Relaxed structures: Sn4S3SeTe4

In Sn4S3SeTe4, every Sn atom was replaced by Ge, Zr, Mo or Pb. Each began in the structure of Sn4S3SeTe4, and the atoms and the lattice relaxed within its symmetry.

Sn4S3SeTe4 (P3m1), relaxed in rVV10 (our DFT code):
{"group": "P3m1", "cell": {"a": 4.003, "c": 24.617}, "sites": [["S", "1a", 0, 0, 0.7449], ["S", "1b", "1/3", "2/3", 0.137], ["S", "1c", "2/3", "1/3", 0.3797], ["Se", "1a", 0, 0, 0.484], ["Sn", "1b", "1/3", "2/3", 0.3214], ["Sn", "1b", "1/3", "2/3", 0.8037], ["Sn", "1c", "2/3", "1/3", 0.0781], ["Sn", "1c", "2/3", "1/3", 0.5491], ["Te", "1a", 0, 0, 0.0006], ["Te", "1a", 0, 0, 0.2446], ["Te", "1b", "1/3", "2/3", 0.6261], ["Te", "1c", "2/3", "1/3", 0.8808]]}

Sn4S3SeTe4 (P3m1), relaxed in BEEF-vdW (VASP) (doubtful: it relaxed to a cell whose proportions differ from the given one's by over 8%):
{"group": "P3m1", "cell": {"a": 3.958, "c": 27.213}, "sites": [["S", "1a", 0, 0, 0.755], ["S", "1b", "1/3", "2/3", 0.1254], ["S", "1c", "2/3", "1/3", 0.3711], ["Se", "1a", 0, 0, 0.4944], ["Sn", "1b", "1/3", "2/3", 0.3188], ["Sn", "1b", "1/3", "2/3", 0.8074], ["Sn", "1c", "2/3", "1/3", 0.073], ["Sn", "1c", "2/3", "1/3", 0.5527], ["Te", "1a", 0, 0, 0.0039], ["Te", "1a", 0, 0, 0.2495], ["Te", "1b", "1/3", "2/3", 0.6225], ["Te", "1c", "2/3", "1/3", 0.8763]]}

Ge4S3SeTe4 (P3m1), relaxed in rVV10 (our DFT code):
{"group": "P3m1", "cell": {"a": 3.575, "c": 27.972}, "sites": [["Ge", "1b", "1/3", "2/3", 0.334], ["Ge", "1b", "1/3", "2/3", 0.79], ["Ge", "1c", "2/3", "1/3", 0.087], ["Ge", "1c", "2/3", "1/3", 0.542], ["S", "1a", 0, 0, 0.7419], ["S", "1b", "1/3", "2/3", 0.1351], ["S", "1c", "2/3", "1/3", 0.3821], ["Se", "1a", 0, 0, 0.4886], ["Te", "1a", 0, 0, 0.2468], ["Te", "1a", 0, 0, 0.9974], ["Te", "1b", "1/3", "2/3", 0.627], ["Te", "1c", "2/3", "1/3", 0.8782]]}

Ge4S3SeTe4 (P3m1), relaxed in BEEF-vdW (VASP):
{"group": "P3m1", "cell": {"a": 3.565, "c": 28.973}, "sites": [["Ge", "1b", "1/3", "2/3", 0.3297], ["Ge", "1b", "1/3", "2/3", 0.794], ["Ge", "1c", "2/3", "1/3", 0.0821], ["Ge", "1c", "2/3", "1/3", 0.5468], ["S", "1a", 0, 0, 0.7481], ["S", "1b", "1/3", "2/3", 0.1279], ["S", "1c", "2/3", "1/3", 0.3754], ["Se", "1a", 0, 0, 0.4956], ["Te", "1a", 0, 0, 0.2483], ["Te", "1a", 0, 0, 0.999], ["Te", "1b", "1/3", "2/3", 0.6267], ["Te", "1c", "2/3", "1/3", 0.8766]]}

Ge4S3SeTe4 (P3m1), relaxed in r2SCAN+rVV10 (our DFT code):
{"group": "P3m1", "cell": {"a": 3.514, "c": 27.273}, "sites": [["Ge", "1b", "1/3", "2/3", 0.3305], ["Ge", "1b", "1/3", "2/3", 0.7939], ["Ge", "1c", "2/3", "1/3", 0.0818], ["Ge", "1c", "2/3", "1/3", 0.5461], ["S", "1a", 0, 0, 0.7456], ["S", "1b", "1/3", "2/3", 0.1301], ["S", "1c", "2/3", "1/3", 0.3788], ["Se", "1a", 0, 0, 0.4925], ["Te", "1a", 0, 0, 0], ["Te", "1a", 0, 0, 0.2497], ["Te", "1b", "1/3", "2/3", 0.6255], ["Te", "1c", "2/3", "1/3", 0.8755]]}

Zr4S3SeTe4 (P3m1), relaxed in rVV10 (our DFT code):
{"group": "P3m1", "cell": {"a": 3.872, "c": 25.855}, "sites": [["S", "1a", 0, 0, 0.7485], ["S", "1b", "1/3", "2/3", 0.1278], ["S", "1c", "2/3", "1/3", 0.3752], ["Se", "1a", 0, 0, 0.4928], ["Te", "1a", 0, 0, 0.0029], ["Te", "1a", 0, 0, 0.2506], ["Te", "1b", "1/3", "2/3", 0.6257], ["Te", "1c", "2/3", "1/3", 0.8731], ["Zr", "1b", "1/3", "2/3", 0.3257], ["Zr", "1b", "1/3", "2/3", 0.7982], ["Zr", "1c", "2/3", "1/3", 0.0779], ["Zr", "1c", "2/3", "1/3", 0.5516]]}

Zr4S3SeTe4 (P3m1), relaxed in BEEF-vdW (VASP):
{"group": "P3m1", "cell": {"a": 3.86, "c": 27.55}, "sites": [["S", "1a", 0, 0, 0.7551], ["S", "1b", "1/3", "2/3", 0.1217], ["S", "1c", "2/3", "1/3", 0.3706], ["Se", "1a", 0, 0, 0.4973], ["Te", "1a", 0, 0, 0.0051], ["Te", "1a", 0, 0, 0.2542], ["Te", "1b", "1/3", "2/3", 0.6215], ["Te", "1c", "2/3", "1/3", 0.8716], ["Zr", "1b", "1/3", "2/3", 0.3243], ["Zr", "1b", "1/3", "2/3", 0.8015], ["Zr", "1c", "2/3", "1/3", 0.0751], ["Zr", "1c", "2/3", "1/3", 0.5522]]}

Zr4S3SeTe4 (P3m1), relaxed in r2SCAN+rVV10 (our DFT code):
{"group": "P3m1", "cell": {"a": 3.849, "c": 25.875}, "sites": [["S", "1a", 0, 0, 0.7498], ["S", "1b", "1/3", "2/3", 0.1266], ["S", "1c", "2/3", "1/3", 0.3743], ["Se", "1a", 0, 0, 0.4941], ["Te", "1a", 0, 0, 0.0041], ["Te", "1a", 0, 0, 0.2519], ["Te", "1b", "1/3", "2/3", 0.6242], ["Te", "1c", "2/3", "1/3", 0.8721], ["Zr", "1b", "1/3", "2/3", 0.3251], ["Zr", "1b", "1/3", "2/3", 0.799], ["Zr", "1c", "2/3", "1/3", 0.0772], ["Zr", "1c", "2/3", "1/3", 0.5517]]}

Mo4S3SeTe4 (P3m1), unstable to distortion according to a learned potential, relaxed in rVV10 (our DFT code):
{"group": "P3m1", "cell": {"a": 3.399, "c": 26.895}, "sites": [["Mo", "1b", "1/3", "2/3", 0.3265], ["Mo", "1b", "1/3", "2/3", 0.7956], ["Mo", "1c", "2/3", "1/3", 0.08], ["Mo", "1c", "2/3", "1/3", 0.551], ["S", "1a", 0, 0, 0.7415], ["S", "1b", "1/3", "2/3", 0.1341], ["S", "1c", "2/3", "1/3", 0.3803], ["Se", "1a", 0, 0, 0.4894], ["Te", "1a", 0, 0, 0.0049], ["Te", "1a", 0, 0, 0.2516], ["Te", "1b", "1/3", "2/3", 0.6248], ["Te", "1c", "2/3", "1/3", 0.8704]]}

Mo4S3SeTe4 (P3m1), unstable to distortion according to a learned potential, relaxed in BEEF-vdW (VASP):
{"group": "P3m1", "cell": {"a": 3.362, "c": 27.997}, "sites": [["Mo", "1b", "1/3", "2/3", 0.3235], ["Mo", "1b", "1/3", "2/3", 0.7974], ["Mo", "1c", "2/3", "1/3", 0.0776], ["Mo", "1c", "2/3", "1/3", 0.5543], ["S", "1a", 0, 0, 0.7454], ["S", "1b", "1/3", "2/3", 0.1296], ["S", "1c", "2/3", "1/3", 0.3754], ["Se", "1a", 0, 0, 0.4951], ["Te", "1a", 0, 0, 0.0058], ["Te", "1a", 0, 0, 0.2519], ["Te", "1b", "1/3", "2/3", 0.625], ["Te", "1c", "2/3", "1/3", 0.869]]}

Mo4S3SeTe4 (P3m1), unstable to distortion according to a learned potential, relaxed in r2SCAN+rVV10 (our DFT code):
{"group": "P3m1", "cell": {"a": 3.346, "c": 26.807}, "sites": [["Mo", "1b", "1/3", "2/3", 0.3262], ["Mo", "1b", "1/3", "2/3", 0.7959], ["Mo", "1c", "2/3", "1/3", 0.0796], ["Mo", "1c", "2/3", "1/3", 0.5511], ["S", "1a", 0, 0, 0.7422], ["S", "1b", "1/3", "2/3", 0.1333], ["S", "1c", "2/3", "1/3", 0.3797], ["Se", "1a", 0, 0, 0.4904], ["Te", "1a", 0, 0, 0.0057], ["Te", "1a", 0, 0, 0.2525], ["Te", "1b", "1/3", "2/3", 0.6237], ["Te", "1c", "2/3", "1/3", 0.8695]]}

Pb4S3SeTe4 (P3m1), unstable to distortion according to a learned potential, relaxed in BEEF-vdW (VASP) (doubtful: it relaxed to a cell whose proportions differ from the given one's by over 8%):
{"group": "P3m1", "cell": {"a": 3.921, "c": 30.108}, "sites": [["Pb", "1b", "1/3", "2/3", 0.3316], ["Pb", "1b", "1/3", "2/3", 0.7898], ["Pb", "1c", "2/3", "1/3", 0.0871], ["Pb", "1c", "2/3", "1/3", 0.5447], ["S", "1a", 0, 0, 0.7402], ["S", "1b", "1/3", "2/3", 0.1365], ["S", "1c", "2/3", "1/3", 0.3819], ["Se", "1a", 0, 0, 0.4886], ["Te", "1a", 0, 0, 0.2452], ["Te", "1a", 0, 0, 0.9728], ["Te", "1b", "1/3", "2/3", 0.6286], ["Te", "1c", "2/3", "1/3", 0.9029]]}

Pb4S3SeTe4 (P3m1), unstable to distortion according to a learned potential, relaxed in r2SCAN+rVV10 (our DFT code):
{"group": "P3m1", "cell": {"a": 3.839, "c": 28.169}, "sites": [["Pb", "1b", "1/3", "2/3", 0.3316], ["Pb", "1b", "1/3", "2/3", 0.7878], ["Pb", "1c", "2/3", "1/3", 0.0901], ["Pb", "1c", "2/3", "1/3", 0.5427], ["S", "1a", 0, 0, 0.7346], ["S", "1b", "1/3", "2/3", 0.1433], ["S", "1c", "2/3", "1/3", 0.3856], ["Se", "1a", 0, 0, 0.4832], ["Te", "1a", 0, 0, 0.2467], ["Te", "1a", 0, 0, 0.9762], ["Te", "1b", "1/3", "2/3", 0.6262], ["Te", "1c", "2/3", "1/3", 0.9021]]}

Zr4S3SeTe4 (P3m1), held on the lattice of Sn4S3SeTe4, relaxed in rVV10 (our DFT code):
{"group": "P3m1", "cell": {"a": 4.003, "c": 24.618}, "sites": [["S", "1a", 0, 0, 0.7478], ["S", "1b", "1/3", "2/3", 0.1266], ["S", "1c", "2/3", "1/3", 0.3757], ["Se", "1a", 0, 0, 0.4942], ["Te", "1a", 0, 0, 0.0015], ["Te", "1a", 0, 0, 0.2508], ["Te", "1b", "1/3", "2/3", 0.6278], ["Te", "1c", "2/3", "1/3", 0.8722], ["Zr", "1b", "1/3", "2/3", 0.327], ["Zr", "1b", "1/3", "2/3", 0.7958], ["Zr", "1c", "2/3", "1/3", 0.0779], ["Zr", "1c", "2/3", "1/3", 0.5528]]}

Zr4S3SeTe4 (P3m1), held on the lattice of Sn4S3SeTe4, relaxed in BEEF-vdW (VASP) (doubtful: it relaxed to a cell whose proportions differ from the given one's by over 8%):
{"group": "P3m1", "cell": {"a": 3.958, "c": 27.223}, "sites": [["S", "1a", 0, 0, 0.7552], ["S", "1b", "1/3", "2/3", 0.1206], ["S", "1c", "2/3", "1/3", 0.3701], ["Se", "1a", 0, 0, 0.4986], ["Te", "1a", 0, 0, 0.0063], ["Te", "1a", 0, 0, 0.2558], ["Te", "1b", "1/3", "2/3", 0.6208], ["Te", "1c", "2/3", "1/3", 0.8694], ["Zr", "1b", "1/3", "2/3", 0.3253], ["Zr", "1b", "1/3", "2/3", 0.8], ["Zr", "1c", "2/3", "1/3", 0.0757], ["Zr", "1c", "2/3", "1/3", 0.5522]]}

Zr4S3SeTe4 (P3m1), held on the lattice of Sn4S3SeTe4, relaxed in r2SCAN+rVV10 (our DFT code):
{"group": "P3m1", "cell": {"a": 3.911, "c": 25.245}, "sites": [["S", "1a", 0, 0, 0.7493], ["S", "1b", "1/3", "2/3", 0.1262], ["S", "1c", "2/3", "1/3", 0.3745], ["Se", "1a", 0, 0, 0.4946], ["Te", "1a", 0, 0, 0.0033], ["Te", "1a", 0, 0, 0.2518], ["Te", "1b", "1/3", "2/3", 0.6252], ["Te", "1c", "2/3", "1/3", 0.8719], ["Zr", "1b", "1/3", "2/3", 0.3257], ["Zr", "1b", "1/3", "2/3", 0.7981], ["Zr", "1c", "2/3", "1/3", 0.0772], ["Zr", "1c", "2/3", "1/3", 0.5523]]}
